Crystal record: NaLiMg2F6 (Amm2)

This crystal was derived from NaMgF3 (Cmcm) by replacing 50% of the Na by Li in an ordered pattern.

How was it computed?
The geometry is from PBEsol (VASP, 520 eV cutoff) under symmetry constraints. Single-point runs followed with the hybrid HSE06@PBE (GPAW). Values from the machine-learned potential PET-MAD-S 1.6 follow a separate relaxation.

Computing times, on virtual CPUs of a shared Intel Xeon server
Method | k-points | One run
PBEsol (VASP) | 9×9×4 | not given
r2SCAN (GPAW) | 9×9×4 | 5.4 min on 8 CPUs
HSE06@PBE (GPAW) | 5×5×2 | 5.1 min on 2 CPUs
PET-MAD-S 1.6 | n/a | under 1 s on 1 CPU
One run is the wall time to compute the 10-atom cell from scratch, at fixed geometry with those k-points, plus any analysis of its bands, orbitals and charges, which differs between methods.

A machine-learned potential finds that this structure, once disturbed, distorts and gains at least 6 meV per atom.

Where are the atoms?
data_NaLiMg2F6
_symmetry_space_group_name_H-M 'Amm2'
_symmetry_Int_Tables_number 38
_cell_length_a 7.289
_cell_length_b 2.96
_cell_length_c 9.705
_cell_angle_alpha 90
_cell_angle_beta 90
_cell_angle_gamma 90
loop_
_atom_site_label
_atom_site_fract_x
_atom_site_fract_y
_atom_site_fract_z
F1 0.1952 0 0.3709
F2 0.3177 0 0.629
F3 0.5 0 0.9079
F4 0 0 0.0709
Li1 0.5 0 0.2727
Na1 0 0 0.7466
Mg1 0.2545 0 0.001

Na has 8 F at 2.26 to 2.58 Å; Mg has 6 F at 1.98 to 2.00 Å.

What does the calculation predict?
Property | Method and value
Band gap (eV) | PBEsol gives 6.91, HSE06@PBE gives 9.28
Formation energy (eV/atom) | PBEsol gives −3.236, PET-MAD-S 1.6 gives −3.509
Volume per atom (Å³) | PBEsol gives 10.47, PET-MAD-S 1.6 gives 10.35
Harmonic-mean electron mass (m_e) | PBEsol gives 0.567
Long-wavelength refractive index | PBEsol gives 1.42

In PBEsol the gap is direct; the valence edge is mainly F p.

What is known of its stability?
At 0 K, PBEsol finds it unstable, with imaginary vibration at the zone centre (down to 45i cm⁻¹).